Relaxed structures: GaAl2B2Sb5

The Al and Ga atoms of GaAl2B2Sb5 were arranged in different patterns on the sites that they share. All patterns used one cell of 20 atoms with 6 of these sites, and the atoms and the lattice relaxed.

GaAl2B2Sb5 (R3m), R3m order with 20% unlike pairs, relaxed in r2SCAN (VASP):
{"group": "R3m", "cell": {"a": 4.105, "c": 50.943}, "sites": [["Al", "3a", 0, 0, 0.4002], ["Al", "3a", 0, 0, 0.9943], ["B", "3a", 0, 0, 0.2033], ["B", "3a", 0, 0, 0.5948], ["Ga", "3a", 0, 0, 0.8054], ["Sb", "3a", 0, 0, 0.1583], ["Sb", "3a", 0, 0, 0.3481], ["Sb", "3a", 0, 0, 0.5501], ["Sb", "3a", 0, 0, 0.7539], ["Sb", "3a", 0, 0, 0.9417]]}

GaAl2B2Sb5 (R3m), R3m order with 20% unlike pairs, relaxed in PBEsol (VASP):
{"group": "R3m", "cell": {"a": 4.079, "c": 50.881}, "sites": [["Al", "3a", 0, 0, 0.0062], ["Al", "3a", 0, 0, 0.5999], ["B", "3a", 0, 0, 0.4053], ["B", "3a", 0, 0, 0.7964], ["Ga", "3a", 0, 0, 0.1945], ["Sb", "3a", 0, 0, 0.0587], ["Sb", "3a", 0, 0, 0.2458], ["Sb", "3a", 0, 0, 0.45], ["Sb", "3a", 0, 0, 0.6519], ["Sb", "3a", 0, 0, 0.8413]]}

GaAl2B2Sb5 (R3m), R3m order with 40% unlike pairs, relaxed in r2SCAN (VASP):
{"group": "R3m", "cell": {"a": 4.103, "c": 51.036}, "sites": [["Al", "3a", 0, 0, 0.8049], ["Al", "3a", 0, 0, 0.9945], ["B", "3a", 0, 0, 0.2038], ["B", "3a", 0, 0, 0.595], ["Ga", "3a", 0, 0, 0.3997], ["Sb", "3a", 0, 0, 0.1587], ["Sb", "3a", 0, 0, 0.3482], ["Sb", "3a", 0, 0, 0.5504], ["Sb", "3a", 0, 0, 0.7528], ["Sb", "3a", 0, 0, 0.942]]}

GaAl2B2Sb5 (R3m), R3m order with 40% unlike pairs, relaxed in PBEsol (VASP):
{"group": "R3m", "cell": {"a": 4.076, "c": 50.971}, "sites": [["Al", "3a", 0, 0, 0.8049], ["Al", "3a", 0, 0, 0.9941], ["B", "3a", 0, 0, 0.2041], ["B", "3a", 0, 0, 0.595], ["Ga", "3a", 0, 0, 0.3995], ["Sb", "3a", 0, 0, 0.1592], ["Sb", "3a", 0, 0, 0.3482], ["Sb", "3a", 0, 0, 0.5505], ["Sb", "3a", 0, 0, 0.7529], ["Sb", "3a", 0, 0, 0.9416]]}

GaAl2B2Sb5 (R3m), R3m order with 30% unlike pairs, relaxed in r2SCAN (VASP):
{"group": "R3m", "cell": {"a": 4.104, "c": 101.98}, "sites": [["Al", "3a", 0, 0, 0.0028], ["Al", "3a", 0, 0, 0.5027], ["Al", "3a", 0, 0, 0.5976], ["Al", "3a", 0, 0, 0.7998], ["B", "3a", 0, 0, 0.2025], ["B", "3a", 0, 0, 0.3983], ["B", "3a", 0, 0, 0.7026], ["B", "3a", 0, 0, 0.8981], ["Ga", "3a", 0, 0, 0.0973], ["Ga", "3a", 0, 0, 0.3002], ["Sb", "3a", 0, 0, 0.0291], ["Sb", "3a", 0, 0, 0.123], ["Sb", "3a", 0, 0, 0.2248], ["Sb", "3a", 0, 0, 0.326], ["Sb", "3a", 0, 0, 0.4208], ["Sb", "3a", 0, 0, 0.529], ["Sb", "3a", 0, 0, 0.6237], ["Sb", "3a", 0, 0, 0.7249], ["Sb", "3a", 0, 0, 0.8258], ["Sb", "3a", 0, 0, 0.9207]]}

GaAl2B2Sb5 (R3m), R3m order with 30% unlike pairs, relaxed in PBEsol (VASP):
{"group": "R3m", "cell": {"a": 4.077, "c": 101.852}, "sites": [["Al", "3a", 0, 0, 0.0031], ["Al", "3a", 0, 0, 0.503], ["Al", "3a", 0, 0, 0.5976], ["Al", "3a", 0, 0, 0.7999], ["B", "3a", 0, 0, 0.2025], ["B", "3a", 0, 0, 0.3982], ["B", "3a", 0, 0, 0.7026], ["B", "3a", 0, 0, 0.898], ["Ga", "3a", 0, 0, 0.0972], ["Ga", "3a", 0, 0, 0.3003], ["Sb", "3a", 0, 0, 0.0293], ["Sb", "3a", 0, 0, 0.1228], ["Sb", "3a", 0, 0, 0.2248], ["Sb", "3a", 0, 0, 0.326], ["Sb", "3a", 0, 0, 0.4206], ["Sb", "3a", 0, 0, 0.5292], ["Sb", "3a", 0, 0, 0.6236], ["Sb", "3a", 0, 0, 0.7249], ["Sb", "3a", 0, 0, 0.8259], ["Sb", "3a", 0, 0, 0.9205]]}

GaAl2B2Sb5 (R3m), R3m order with 10% unlike pairs, relaxed in r2SCAN (VASP):
{"group": "R3m", "cell": {"a": 4.104, "c": 101.971}, "sites": [["Al", "3a", 0, 0, 0.1998], ["Al", "3a", 0, 0, 0.4969], ["Al", "3a", 0, 0, 0.9027], ["Al", "3a", 0, 0, 0.9975], ["B", "3a", 0, 0, 0.1014], ["B", "3a", 0, 0, 0.2978], ["B", "3a", 0, 0, 0.6021], ["B", "3a", 0, 0, 0.7971], ["Ga", "3a", 0, 0, 0.4025], ["Ga", "3a", 0, 0, 0.7002], ["Sb", "3a", 0, 0, 0.079], ["Sb", "3a", 0, 0, 0.1738], ["Sb", "3a", 0, 0, 0.2754], ["Sb", "3a", 0, 0, 0.3767], ["Sb", "3a", 0, 0, 0.4706], ["Sb", "3a", 0, 0, 0.5795], ["Sb", "3a", 0, 0, 0.6744], ["Sb", "3a", 0, 0, 0.7748], ["Sb", "3a", 0, 0, 0.8767], ["Sb", "3a", 0, 0, 0.9713]]}

GaAl2B2Sb5 (R3m), R3m order with 10% unlike pairs, relaxed in PBEsol (VASP):
{"group": "R3m", "cell": {"a": 4.077, "c": 101.842}, "sites": [["Al", "3a", 0, 0, 0.1997], ["Al", "3a", 0, 0, 0.4966], ["Al", "3a", 0, 0, 0.9027], ["Al", "3a", 0, 0, 0.9974], ["B", "3a", 0, 0, 0.1015], ["B", "3a", 0, 0, 0.2978], ["B", "3a", 0, 0, 0.6023], ["B", "3a", 0, 0, 0.797], ["Ga", "3a", 0, 0, 0.4025], ["Ga", "3a", 0, 0, 0.7001], ["Sb", "3a", 0, 0, 0.0791], ["Sb", "3a", 0, 0, 0.1737], ["Sb", "3a", 0, 0, 0.2755], ["Sb", "3a", 0, 0, 0.3768], ["Sb", "3a", 0, 0, 0.4703], ["Sb", "3a", 0, 0, 0.5798], ["Sb", "3a", 0, 0, 0.6744], ["Sb", "3a", 0, 0, 0.7747], ["Sb", "3a", 0, 0, 0.8768], ["Sb", "3a", 0, 0, 0.9711]]}
